TiFeCoSn (F-43m)

The starting structure is a calculated one from the Open Quantum Materials Database.

Method
We optimised the atoms and lattice with plane-wave r2SCAN in our DFT code, keeping the symmetry. We then ran PBEsol+SOC (VASP) on the result. For comparison we relaxed it with PBEsol (our DFT code).

Computing times, on virtual CPUs of a shared AMD EPYC server
Method | k-points | One run
r2SCAN (our DFT code) | 11×11×11 | 59 s on 1 CPU
r2SCAN (VASP) | 11×11×11 | not given
PBEsol (our DFT code) | 11×11×11 | 34 s on 1 CPU
PBEsol+SOC (VASP) | 11×11×11 | not given
r2SCAN+rVV10 (our DFT code) | 11×11×11 | 37 s on 1 CPU
OFR2 (VASP) | 11×11×11 | not given
PBEsol+DMFT (w2dynamics) | 10×10×10 | not given
One run is the wall time to compute the 4-atom cell from scratch, at fixed geometry with those k-points, plus any analysis of its bands, orbitals and charges, which differs between methods. DMFT's k-points and times are for primitive cells, which can have fewer atoms, and one run covers its bands and all the iterations of its loop.

r2SCAN tends to overstate a metal's moments. The density of states is a broadened average over interpolated bands, and can be 20% or more from the value at the Fermi level itself. Bulk TiFeCoSn was computed with parallel spins. At its relaxed geometry under PBEsol, one antiparallel start ends within 15 meV per magnetic atom, so the true order is left open. That test may not hold for r2SCAN, which finds much larger moments.

Structure
The crystal is cubic (F-43m). Its primitive cell in fractional coordinates:
a, b, c = 4.295, 4.295, 4.295 Å; α, β, γ = 60°, 60°, 60°
Ti 0 0 0
Fe 0.75 0.75 0.75
Co 0.25 0.25 0.25
Sn 0.5 0.5 0.5

Properties
Property | Method and value
Formation energy (eV/atom) | PBEsol gives −0.366
Spin moment per atom (μB) | PBEsol gives 0.25, PBEsol+SOC gives 0.26
Volume per atom (Å³) | PBEsol gives 13.40
Bulk modulus (GPa) | PBEsol gives 194
Density of states at E_F (states/eV per atom) | PBEsol gives 0.53, PBEsol+SOC gives 0.57
Shear modulus (GPa) | PBEsol gives 76

The hybrid HSE06 in our DFT code has no result, as its electronic state failed the program's own checks. The hybrid HSEsol in our DFT code has no result, as its electronic state failed the program's own checks. Dynamical mean-field theory (PBEsol+DMFT in w2dynamics; U = 7.3 eV and J = 0.88 eV on Co d; U = 6.6 eV and J = 0.82 eV on Fe d; U = 3.7 eV and J = 0.57 eV on Ti d) describes the paramagnet at 600 K. Such results depend on U and J. The paramagnet is a metal whose quasiparticles are damped, so its mass enhancement is rough. It has a mass enhancement of 2.3 and unscreened d moments of up to 0.9 μB.

Stability
At 0 K, PBEsol finds no imaginary vibration at the zone centre.